Relaxed structures: AgGa3

In AgGa3, every Ag atom was replaced by Y, Au or Hg. Each began in the structure of AgGa3, and the atoms and the lattice relaxed within its symmetry.

AgGa3 (P63/mmc), unstable to distortion according to a learned potential, relaxed in PBEsol (GPAW):
{"group": "P6_3/mmc", "cell": {"a": 5.773, "c": 4.871}, "sites": [["Ag", "2d", "1/3", "2/3", 0.75], ["Ga", "6h", 0.1665, 0.3329, 0.25]]}

AuGa3 (P63/mmc), unstable to distortion according to a learned potential, relaxed in PBEsol (GPAW):
{"group": "P6_3/mmc", "cell": {"a": 6.21, "c": 4.301}, "sites": [["Au", "2d", "1/3", "2/3", 0.75], ["Ga", "6h", 0.1689, 0.3379, 0.25]]}

HgGa3 (P63/mmc), relaxed in PBEsol (GPAW):
{"group": "P6_3/mmc", "cell": {"a": 6.095, "c": 4.84}, "sites": [["Ga", "6h", 0.1615, 0.3231, 0.25], ["Hg", "2d", "1/3", "2/3", 0.75]]}
